Computed properties of Ca2PdCu (Fm-3m)

This crystal was built from Ca2PdAu (Fm-3m) by replacing Au by Cu.

The geometry is from r2SCAN (our DFT code, 500 eV cutoff) under symmetry constraints. Values from the hybrid HSE06 (our DFT code) follow a separate relaxation.

Computing times, on virtual CPUs of a shared AMD EPYC server
Method | k-points | One run
r2SCAN (our DFT code) | 9×9×9 | 21 s on 1 CPU
OFR2 (VASP) | 9×9×9 | not given
revTPSS (VASP) | 9×9×9 | not given
HSE06 (our DFT code) | 7×7×7 | 27 s on 4 CPUs
One run is the wall time to compute the 4-atom cell from scratch, at fixed geometry with those k-points, plus any analysis of its bands, orbitals and charges, which differs between methods.

The plasma energy is the unscreened one, from the bands' slopes on the Fermi surface, which was sampled on a fine grid of its own, and not on the k-mesh. It is not the plasmon's energy, which is shifted by transitions between bands. Among metals that have been measured, Drude fits to optical data mostly come within 10% of such values for simple and noble metals. They are up to about 40% lower for transition metals and their compounds, and lower still for strongly correlated ones. The resistivity is only the part that phonons cause in a perfect, ordered crystal, by the Boltzmann equation with harmonic phonons and no thermal expansion. In tests, half of 74 compounds measured 1.1 to 2 times r2SCAN's value, or 1.2 to 2.1 times PBEsol's, in part from their defects. A quarter measured more, carbides often several times as much, and a few about a third less than was computed. HSE06 tends to make a metal's bands too wide and its moments too large, so a GGA is often nearer to measurement.

The crystal is cubic (Fm-3m). Its primitive cell in fractional coordinates:
a, b, c = 4.976, 4.976, 4.976 Å; α, β, γ = 60°, 60°, 60°
Ca 0.25 0.25 0.25
Ca 0.75 0.75 0.75
Pd 0 0 0
Cu 0.5 0.5 0.5

At 0 K, r2SCAN finds no imaginary vibration in a supercell of 32 atoms.

Formation energy (eV/atom): r2SCAN gives −0.345, HSE06 gives −0.397
Volume per atom (Å³): r2SCAN gives 21.78, HSE06 gives 22.84
Resistivity from phonons at 300 K (mean over directions), in μΩ cm: r2SCAN gives 13.09
Drude plasma energy (mean over directions), in eV: r2SCAN gives 5.77

It has no band gap in r2SCAN, and the states at the Fermi level are mainly Ca s and Ca d. It has none in HSE06 either. LDA in the program Quantum ESPRESSO disagrees on the volume per atom, giving 19.89 Å³.